Hf3NbSn2 (Amm2)

Hf3NbSn2 was derived from Nb2Sn (I4/mmm) by replacing 75% of the Nb by Hf in an ordered pattern.

r2SCAN: meta-GGA DFT (our DFT code), gave the structure
PBEsol: plane-wave DFT (our DFT code), relaxed for itself
MACE-MPA-0: machine-learned potential, relaxed for itself
TM: meta-GGA DFT (VASP), relaxed for itself

Computing times, on virtual CPUs of a shared AMD EPYC server
Method | k-points | One run
r2SCAN (our DFT code) | 8×8×8 | 2.4 min on 1 CPU
PBEsol (our DFT code) | 8×8×8 | 1.7 min on 1 CPU
TM (VASP) | 8×8×8 | not given
MACE-MPA-0 | n/a | under 1 s on 1 CPU
One run is the wall time to compute the 6-atom cell from scratch, at fixed geometry with those k-points, plus any analysis of its bands, orbitals and charges, which differs between methods.

TM is Tao and Mo's meta-GGA, which comes from an expansion of the density matrix. The density of states is a broadened average over interpolated bands, and can be 20% or more from the value at the Fermi level itself.

{"space_group": "Amm2 (No. 38)", "abc_angstrom": [5.163, 5.169, 9.427], "angles": [90, 90, 90], "sites": [["Hf", "2b", 0.5, 0, 0.8327], ["Hf", "2a", 0, 0, 0.3349], ["Nb", "2a", 0, 0, 0.666], ["Hf", "2b", 0.5, 0, 0.1618], ["Sn", "2a", 0, 0, 0.002], ["Sn", "2b", 0.5, 0, 0.5025]]}

At 0 K, r2SCAN finds no imaginary vibration at the zone centre. Its r2SCAN energy of mixing from Nb2Sn and Hf2Sn in the I4/mmm structure is +32 meV/atom.

Property | r2SCAN | PBEsol | MACE-MPA-0 | TM
Formation energy (eV/atom) | −0.269 | −0.302 | −0.263 | −0.378
Volume per atom (Å³) | 20.96 | 20.46 | 20.96 | 20.53
Bulk modulus (GPa) | n/a | 130 | 120 | n/a
Density of states within 0.4 eV of E_F (states/eV per atom) | 0.73 | 0.77 | n/a | 0.76
Shear modulus (GPa) | n/a | 49 | 37 | n/a
Debye temperature from elasticity (K) | n/a | 250 | 218 | n/a

It has no band gap in r2SCAN, and the states at the Fermi level are mainly Hf d and Nb d.